Relaxed structures: GaAl2Sb3

In GaAl2Sb3, every Sb atom was replaced by P, As or Bi. Each began in the structure of GaAl2Sb3, and the atoms and the lattice relaxed within its symmetry.

GaAl2Sb3 (P3m1), relaxed in r2SCAN (VASP):
{"group": "P3m1", "cell": {"a": 4.363, "c": 21.347}, "sites": [["Al", "1a", 0, 0, 0.9997], ["Al", "1b", "1/3", "2/3", 0.167], ["Al", "1c", "2/3", "1/3", 0.3344], ["Al", "1c", "2/3", "1/3", 0.8324], ["Ga", "1a", 0, 0, 0.5007], ["Ga", "1b", "1/3", "2/3", 0.6659], ["Sb", "1a", 0, 0, 0.3761], ["Sb", "1a", 0, 0, 0.8743], ["Sb", "1b", "1/3", "2/3", 0.0416], ["Sb", "1b", "1/3", "2/3", 0.5417], ["Sb", "1c", "2/3", "1/3", 0.209], ["Sb", "1c", "2/3", "1/3", 0.7072]]}

GaAl2Sb3 (P3m1), relaxed in PBEsol (VASP):
{"group": "P3m1", "cell": {"a": 4.351, "c": 21.283}, "sites": [["Al", "1a", 0, 0, 0.9996], ["Al", "1b", "1/3", "2/3", 0.167], ["Al", "1c", "2/3", "1/3", 0.3346], ["Al", "1c", "2/3", "1/3", 0.8322], ["Ga", "1a", 0, 0, 0.5009], ["Ga", "1b", "1/3", "2/3", 0.6659], ["Sb", "1a", 0, 0, 0.3764], ["Sb", "1a", 0, 0, 0.8742], ["Sb", "1b", "1/3", "2/3", 0.0416], ["Sb", "1b", "1/3", "2/3", 0.5417], ["Sb", "1c", "2/3", "1/3", 0.2091], ["Sb", "1c", "2/3", "1/3", 0.7069]]}

GaAl2Sb3 (P3m1), relaxed in LDA (GPAW):
{"group": "P3m1", "cell": {"a": 4.302, "c": 21.043}, "sites": [["Al", "1a", 0, 0, 0.9996], ["Al", "1b", "1/3", "2/3", 0.167], ["Al", "1c", "2/3", "1/3", 0.3346], ["Al", "1c", "2/3", "1/3", 0.8323], ["Ga", "1a", 0, 0, 0.5009], ["Ga", "1b", "1/3", "2/3", 0.6658], ["Sb", "1a", 0, 0, 0.3763], ["Sb", "1a", 0, 0, 0.8742], ["Sb", "1b", "1/3", "2/3", 0.0416], ["Sb", "1b", "1/3", "2/3", 0.5416], ["Sb", "1c", "2/3", "1/3", 0.2091], ["Sb", "1c", "2/3", "1/3", 0.7069]]}

GaAl2Sb3 (P3m1), relaxed in HSE06 (VASP):
{"group": "P3m1", "cell": {"a": 4.354, "c": 21.327}, "sites": [["Al", "1a", 0, 0, 0.9998], ["Al", "1b", "1/3", "2/3", 0.1669], ["Al", "1c", "2/3", "1/3", 0.334], ["Al", "1c", "2/3", "1/3", 0.8328], ["Ga", "1a", 0, 0, 0.5005], ["Ga", "1b", "1/3", "2/3", 0.6662], ["Sb", "1a", 0, 0, 0.3757], ["Sb", "1a", 0, 0, 0.8746], ["Sb", "1b", "1/3", "2/3", 0.0417], ["Sb", "1b", "1/3", "2/3", 0.5416], ["Sb", "1c", "2/3", "1/3", 0.2087], ["Sb", "1c", "2/3", "1/3", 0.7076]]}

GaAl2P3 (P3m1), relaxed in r2SCAN (VASP):
{"group": "P3m1", "cell": {"a": 3.864, "c": 18.93}, "sites": [["Al", "1a", 0, 0, 0.9998], ["Al", "1b", "1/3", "2/3", 0.1668], ["Al", "1c", "2/3", "1/3", 0.3339], ["Al", "1c", "2/3", "1/3", 0.8329], ["Ga", "1a", 0, 0, 0.5004], ["Ga", "1b", "1/3", "2/3", 0.6663], ["P", "1a", 0, 0, 0.3753], ["P", "1a", 0, 0, 0.8746], ["P", "1b", "1/3", "2/3", 0.0416], ["P", "1b", "1/3", "2/3", 0.5418], ["P", "1c", "2/3", "1/3", 0.2086], ["P", "1c", "2/3", "1/3", 0.708]]}

GaAl2P3 (P3m1), relaxed in PBEsol (VASP):
{"group": "P3m1", "cell": {"a": 3.861, "c": 18.912}, "sites": [["Al", "1a", 0, 0, 0.9997], ["Al", "1b", "1/3", "2/3", 0.1669], ["Al", "1c", "2/3", "1/3", 0.3341], ["Al", "1c", "2/3", "1/3", 0.8326], ["Ga", "1a", 0, 0, 0.5006], ["Ga", "1b", "1/3", "2/3", 0.6662], ["P", "1a", 0, 0, 0.3758], ["P", "1a", 0, 0, 0.8744], ["P", "1b", "1/3", "2/3", 0.0416], ["P", "1b", "1/3", "2/3", 0.5417], ["P", "1c", "2/3", "1/3", 0.2088], ["P", "1c", "2/3", "1/3", 0.7075]]}

GaAl2P3 (P3m1), relaxed in LDA (GPAW):
{"group": "P3m1", "cell": {"a": 3.845, "c": 18.829}, "sites": [["Al", "1a", 0, 0, 0], ["Al", "1b", "1/3", "2/3", 0.1667], ["Al", "1c", "2/3", "1/3", 0.3335], ["Al", "1c", "2/3", "1/3", 0.8334], ["Ga", "1a", 0, 0, 0.5], ["Ga", "1b", "1/3", "2/3", 0.6666], ["P", "1a", 0, 0, 0.3747], ["P", "1a", 0, 0, 0.8749], ["P", "1b", "1/3", "2/3", 0.0416], ["P", "1b", "1/3", "2/3", 0.5417], ["P", "1c", "2/3", "1/3", 0.2083], ["P", "1c", "2/3", "1/3", 0.7086]]}

GaAl2P3 (P3m1), relaxed in HSE06 (VASP):
{"group": "P3m1", "cell": {"a": 3.864, "c": 18.932}, "sites": [["Al", "1a", 0, 0, 0.9999], ["Al", "1b", "1/3", "2/3", 0.1667], ["Al", "1c", "2/3", "1/3", 0.3336], ["Al", "1c", "2/3", "1/3", 0.8332], ["Ga", "1a", 0, 0, 0.5002], ["Ga", "1b", "1/3", "2/3", 0.6665], ["P", "1a", 0, 0, 0.3751], ["P", "1a", 0, 0, 0.8748], ["P", "1b", "1/3", "2/3", 0.0416], ["P", "1b", "1/3", "2/3", 0.5417], ["P", "1c", "2/3", "1/3", 0.2085], ["P", "1c", "2/3", "1/3", 0.7083]]}

GaAl2As3 (P3m1), relaxed in r2SCAN (VASP):
{"group": "P3m1", "cell": {"a": 4.012, "c": 19.651}, "sites": [["Al", "1a", 0, 0, 0], ["Al", "1b", "1/3", "2/3", 0.1668], ["Al", "1c", "2/3", "1/3", 0.3337], ["Al", "1c", "2/3", "1/3", 0.8333], ["As", "1a", 0, 0, 0.3749], ["As", "1a", 0, 0, 0.8749], ["As", "1b", "1/3", "2/3", 0.0417], ["As", "1b", "1/3", "2/3", 0.5416], ["As", "1c", "2/3", "1/3", 0.2085], ["As", "1c", "2/3", "1/3", 0.7083], ["Ga", "1a", 0, 0, 0.5], ["Ga", "1b", "1/3", "2/3", 0.6664]]}

GaAl2As3 (P3m1), relaxed in LDA (GPAW):
{"group": "P3m1", "cell": {"a": 3.985, "c": 19.515}, "sites": [["Al", "1a", 0, 0, 0], ["Al", "1b", "1/3", "2/3", 0.1668], ["Al", "1c", "2/3", "1/3", 0.3336], ["Al", "1c", "2/3", "1/3", 0.8333], ["As", "1a", 0, 0, 0.3749], ["As", "1a", 0, 0, 0.8749], ["As", "1b", "1/3", "2/3", 0.0417], ["As", "1b", "1/3", "2/3", 0.5416], ["As", "1c", "2/3", "1/3", 0.2084], ["As", "1c", "2/3", "1/3", 0.7084], ["Ga", "1a", 0, 0, 0.5], ["Ga", "1b", "1/3", "2/3", 0.6664]]}

GaAl2Bi3 (P3m1), relaxed in r2SCAN (VASP):
{"group": "P3m1", "cell": {"a": 4.5, "c": 22.017}, "sites": [["Al", "1a", 0, 0, 0.9999], ["Al", "1b", "1/3", "2/3", 0.1667], ["Al", "1c", "2/3", "1/3", 0.3337], ["Al", "1c", "2/3", "1/3", 0.8332], ["Bi", "1a", 0, 0, 0.3753], ["Bi", "1a", 0, 0, 0.8748], ["Bi", "1b", "1/3", "2/3", 0.0416], ["Bi", "1b", "1/3", "2/3", 0.5418], ["Bi", "1c", "2/3", "1/3", 0.2085], ["Bi", "1c", "2/3", "1/3", 0.708], ["Ga", "1a", 0, 0, 0.5002], ["Ga", "1b", "1/3", "2/3", 0.6663]]}

GaAl2Bi3 (P3m1), relaxed in PBEsol (VASP):
{"group": "P3m1", "cell": {"a": 4.494, "c": 21.906}, "sites": [["Al", "1a", 0, 0, 0.9998], ["Al", "1b", "1/3", "2/3", 0.1669], ["Al", "1c", "2/3", "1/3", 0.3343], ["Al", "1c", "2/3", "1/3", 0.8327], ["Bi", "1a", 0, 0, 0.3758], ["Bi", "1a", 0, 0, 0.8743], ["Bi", "1b", "1/3", "2/3", 0.0414], ["Bi", "1b", "1/3", "2/3", 0.5415], ["Bi", "1c", "2/3", "1/3", 0.2087], ["Bi", "1c", "2/3", "1/3", 0.7072], ["Ga", "1a", 0, 0, 0.501], ["Ga", "1b", "1/3", "2/3", 0.6663]]}

GaAl2Bi3 (P3m1), relaxed in LDA (GPAW):
{"group": "P3m1", "cell": {"a": 4.448, "c": 21.663}, "sites": [["Al", "1a", 0, 0, 0.9997], ["Al", "1b", "1/3", "2/3", 0.1671], ["Al", "1c", "2/3", "1/3", 0.3347], ["Al", "1c", "2/3", "1/3", 0.8323], ["Bi", "1a", 0, 0, 0.3762], ["Bi", "1a", 0, 0, 0.8741], ["Bi", "1b", "1/3", "2/3", 0.0414], ["Bi", "1b", "1/3", "2/3", 0.5415], ["Bi", "1c", "2/3", "1/3", 0.2089], ["Bi", "1c", "2/3", "1/3", 0.7066], ["Ga", "1a", 0, 0, 0.5013], ["Ga", "1b", "1/3", "2/3", 0.6662]]}

GaAl2Bi3 (P3m1), held on the lattice of GaAl2Sb3, relaxed in r2SCAN (VASP):
{"group": "P3m1", "cell": {"a": 4.363, "c": 21.347}, "sites": [["Al", "1a", 0, 0, 0.9999], ["Al", "1b", "1/3", "2/3", 0.1667], ["Al", "1c", "2/3", "1/3", 0.3338], ["Al", "1c", "2/3", "1/3", 0.8331], ["Bi", "1a", 0, 0, 0.3753], ["Bi", "1a", 0, 0, 0.8747], ["Bi", "1b", "1/3", "2/3", 0.0416], ["Bi", "1b", "1/3", "2/3", 0.5418], ["Bi", "1c", "2/3", "1/3", 0.2085], ["Bi", "1c", "2/3", "1/3", 0.7079], ["Ga", "1a", 0, 0, 0.5003], ["Ga", "1b", "1/3", "2/3", 0.6664]]}

GaAl2Bi3 (P3m1), held on the lattice of GaAl2Sb3, relaxed in PBEsol (VASP):
{"group": "P3m1", "cell": {"a": 4.351, "c": 21.283}, "sites": [["Al", "1a", 0, 0, 0.9998], ["Al", "1b", "1/3", "2/3", 0.1668], ["Al", "1c", "2/3", "1/3", 0.334], ["Al", "1c", "2/3", "1/3", 0.8328], ["Bi", "1a", 0, 0, 0.3757], ["Bi", "1a", 0, 0, 0.8745], ["Bi", "1b", "1/3", "2/3", 0.0416], ["Bi", "1b", "1/3", "2/3", 0.5418], ["Bi", "1c", "2/3", "1/3", 0.2087], ["Bi", "1c", "2/3", "1/3", 0.7074], ["Ga", "1a", 0, 0, 0.5006], ["Ga", "1b", "1/3", "2/3", 0.6663]]}

GaAl2Bi3 (P3m1), held on the lattice of GaAl2Sb3, relaxed in LDA (GPAW):
{"group": "P3m1", "cell": {"a": 4.302, "c": 21.044}, "sites": [["Al", "1a", 0, 0, 0.9997], ["Al", "1b", "1/3", "2/3", 0.1669], ["Al", "1c", "2/3", "1/3", 0.3343], ["Al", "1c", "2/3", "1/3", 0.8325], ["Bi", "1a", 0, 0, 0.376], ["Bi", "1a", 0, 0, 0.8744], ["Bi", "1b", "1/3", "2/3", 0.0416], ["Bi", "1b", "1/3", "2/3", 0.5417], ["Bi", "1c", "2/3", "1/3", 0.2089], ["Bi", "1c", "2/3", "1/3", 0.7071], ["Ga", "1a", 0, 0, 0.5007], ["Ga", "1b", "1/3", "2/3", 0.6661]]}

GaAl2Bi3 (P3m1), held on the lattice of GaAl2Sb3, relaxed in HSE06 (VASP):
{"group": "P3m1", "cell": {"a": 4.355, "c": 21.334}, "sites": [["Al", "1a", 0, 0, 0], ["Al", "1b", "1/3", "2/3", 0.1669], ["Al", "1c", "2/3", "1/3", 0.3339], ["Al", "1c", "2/3", "1/3", 0.8333], ["Bi", "1a", 0, 0, 0.375], ["Bi", "1a", 0, 0, 0.8748], ["Bi", "1b", "1/3", "2/3", 0.0417], ["Bi", "1b", "1/3", "2/3", 0.5413], ["Bi", "1c", "2/3", "1/3", 0.2086], ["Bi", "1c", "2/3", "1/3", 0.7081], ["Ga", "1a", 0, 0, 0.5001], ["Ga", "1b", "1/3", "2/3", 0.6663]]}
